Relaxed structures: Ti2Ru3RhAl2

In Ti2Ru3RhAl2, one Rh atom in 4 was replaced by Mn, Pd or Au. All runs used one cell of 32 atoms, in which the atoms and the lattice relaxed.

Ti2Ru3RhAl2 (P4/mmm), relaxed in PBEsol (GPAW):
{"group": "P4/mmm", "cell": {"a": 3.035, "c": 11.987}, "sites": [["Al", "2g", 0, 0, 0.1184], ["Rh", "1d", 0.5, 0.5, 0.5], ["Ru", "1c", 0.5, 0.5, 0], ["Ru", "2h", 0.5, 0.5, 0.2492], ["Ti", "2g", 0, 0, 0.365]]}

Ti2Ru3RhAl2 (P4/mmm), relaxed in r2SCAN+rVV10 (VASP):
{"group": "P4/mmm", "cell": {"a": 3.04, "c": 12.029}, "sites": [["Al", "2g", 0, 0, 0.118], ["Rh", "1d", 0.5, 0.5, 0.5], ["Ru", "1c", 0.5, 0.5, 0], ["Ru", "2h", 0.5, 0.5, 0.2486], ["Ti", "2g", 0, 0, 0.3648]]}

Mn substituting for Rh in Ti2Ru3RhAl2 (P4/mmm), 1 in 4, relaxed in PBEsol (GPAW):
{"group": "I4/mmm", "cell": {"a": 6.051, "c": 23.917}, "sites": [["Al", "16m", 0.2482, 0.2482, 0.1897], ["Mn", "2b", 0, 0, 0.5], ["Rh", "2a", 0, 0, 0], ["Rh", "4c", 0, 0.5, 0], ["Ru", "4d", 0, 0.5, 0.25], ["Ru", "4e", 0, 0, 0.1246], ["Ru", "4e", 0, 0, 0.2509], ["Ru", "4e", 0, 0, 0.3744], ["Ru", "8g", 0, 0.5, 0.1251], ["Ti", "16m", 0.246, 0.246, 0.4343]]}

Mn substituting for Rh in Ti2Ru3RhAl2 (P4/mmm), 1 in 4, relaxed in r2SCAN+rVV10 (VASP):
{"group": "I4/mmm", "cell": {"a": 6.065, "c": 23.978}, "sites": [["Al", "16m", 0.2484, 0.2484, 0.19], ["Mn", "2b", 0, 0, 0.5], ["Rh", "2a", 0, 0, 0], ["Rh", "4c", 0, 0.5, 0], ["Ru", "4d", 0, 0.5, 0.25], ["Ru", "4e", 0, 0, 0.125], ["Ru", "4e", 0, 0, 0.2507], ["Ru", "4e", 0, 0, 0.3741], ["Ru", "8g", 0, 0.5, 0.1254], ["Ti", "16m", 0.246, 0.246, 0.4343]]}

Pd substituting for Rh in Ti2Ru3RhAl2 (P4/mmm), 1 in 4, relaxed in PBEsol (GPAW):
{"group": "I4/mmm", "cell": {"a": 6.086, "c": 23.939}, "sites": [["Al", "16m", 0.249, 0.249, 0.3088], ["Pd", "2b", 0, 0, 0.5], ["Rh", "2a", 0, 0, 0], ["Rh", "4c", 0, 0.5, 0], ["Ru", "4d", 0, 0.5, 0.25], ["Ru", "4e", 0, 0, 0.1257], ["Ru", "4e", 0, 0, 0.2496], ["Ru", "4e", 0, 0, 0.3749], ["Ru", "8g", 0, 0.5, 0.1253], ["Ti", "16m", 0.2484, 0.2484, 0.068]]}

Pd substituting for Rh in Ti2Ru3RhAl2 (P4/mmm), 1 in 4, relaxed in r2SCAN+rVV10 (VASP):
{"group": "I4/mmm", "cell": {"a": 6.096, "c": 24.03}, "sites": [["Al", "16m", 0.249, 0.249, 0.3086], ["Pd", "2b", 0, 0, 0.5], ["Rh", "2a", 0, 0, 0], ["Rh", "4c", 0, 0.5, 0], ["Ru", "4d", 0, 0.5, 0.25], ["Ru", "4e", 0, 0, 0.126], ["Ru", "4e", 0, 0, 0.2496], ["Ru", "4e", 0, 0, 0.3746], ["Ru", "8g", 0, 0.5, 0.1256], ["Ti", "16m", 0.2485, 0.2485, 0.0681]]}

Au substituting for Rh in Ti2Ru3RhAl2 (P4/mmm), 1 in 4, relaxed in PBEsol (GPAW):
{"group": "I4/mmm", "cell": {"a": 6.103, "c": 23.952}, "sites": [["Al", "16m", 0.2483, 0.2483, 0.3084], ["Au", "2b", 0, 0, 0.5], ["Rh", "2a", 0, 0, 0], ["Rh", "4c", 0, 0.5, 0], ["Ru", "4d", 0, 0.5, 0.25], ["Ru", "4e", 0, 0, 0.1264], ["Ru", "4e", 0, 0, 0.2494], ["Ru", "4e", 0, 0, 0.375], ["Ru", "8g", 0, 0.5, 0.1255], ["Ti", "16m", 0.2463, 0.2463, 0.0689]]}

Au substituting for Rh in Ti2Ru3RhAl2 (P4/mmm), 1 in 4, relaxed in r2SCAN+rVV10 (VASP):
{"group": "I4/mmm", "cell": {"a": 6.113, "c": 24.035}, "sites": [["Al", "16m", 0.2483, 0.2483, 0.3081], ["Au", "2b", 0, 0, 0.5], ["Rh", "2a", 0, 0, 0], ["Rh", "4c", 0, 0.5, 0], ["Ru", "4d", 0, 0.5, 0.25], ["Ru", "4e", 0, 0, 0.1265], ["Ru", "4e", 0, 0, 0.2495], ["Ru", "4e", 0, 0, 0.3747], ["Ru", "8g", 0, 0.5, 0.1258], ["Ti", "16m", 0.2464, 0.2464, 0.0689]]}
